TbNiSi (Pnma)

The starting structure is Materials Project mp-1208359.

VASP relaxed the atoms and the lattice in PBE, with PBE PAW potentials (Si, Ni_pv, Tb_3), a 520 eV cutoff, Gaussian smearing of 0.1 eV and 4×6×4 k-points along the computed cell's own vectors. The spins are collinear and spin–orbit coupling is left out, so no moment has an orbital part. An atom's moment is the part within a sphere round it, so the atoms' moments needn't add up to the cell's.

Computing times, on virtual CPUs of a shared Intel Xeon server
Method | k-points | Work | Runs | Total CPU time
PBE (VASP) | 4×6×4 | 1 cell of 12 atoms, relaxed | 5 | 4.1 h
A total includes any relaxation, mostly from another method's geometry, and further runs for band edges, spin states, other properties or references, whose cells and meshes can differ.

The 4f electrons of Tb are frozen in the core, as in Tb³⁺, so no computed moment includes theirs. By Hund's rules the free ion has 9 μB, from spin and orbit together, and a crystal's field can lower that. The PBE formation energy is against the pure elements, each relaxed by the same method, and has no fitted corrections. In a test on known compounds, such values lay typically 0.05 eV per atom from measured enthalpies, and over 0.18 in one case of ten. It doesn't show whether the crystal is stable against other compounds.

The crystal is orthorhombic (Pnma). Its 12-atom cell in POSCAR format:
TbNiSi
1.0
6.9058 0 0
0 4.1784 0
0 0 7.1352
Si Ni Tb
4 4 4
Direct
0.8105 0.25 0.0877
0.1895 0.75 0.9123
0.6895 0.75 0.5877
0.3105 0.25 0.4123
0.687 0.25 0.4173
0.313 0.75 0.5827
0.813 0.75 0.9173
0.187 0.25 0.0827
0.4896 0.25 0.7998
0.5104 0.75 0.2002
0.0104 0.75 0.2998
0.9896 0.25 0.7002

Spin moments in μB, without the 4f electrons of Tb, in the same order of atoms:
PBE: 0.00 0.00 0.00 0.00 0.00 0.00 0.00 0.00 0.00 0.00 0.00 0.00

Property | Method and value
Net spin moment of the 12-atom cell, without the 4f electrons of Tb | PBE gives 0.00 μB
Formation energy | PBE gives −0.803 eV/atom
Volume | PBE gives 17.16 Å³ per atom

In PBE the state given has no atom with a moment of 0.1 μB or more, and no gap or one of under 0.1 eV. Its spins started with sizes of 1.5 μB on Ni. The crystal was first relaxed from a start with parallel spins, and two other patterns of signs were then tried at that geometry. Both ended with much the same moments as the first. An order that wasn't tried may lie lower. The relaxation kept the symmetry of the atoms and their starting spins. Any distortions of under 0.02 Å were then averaged out.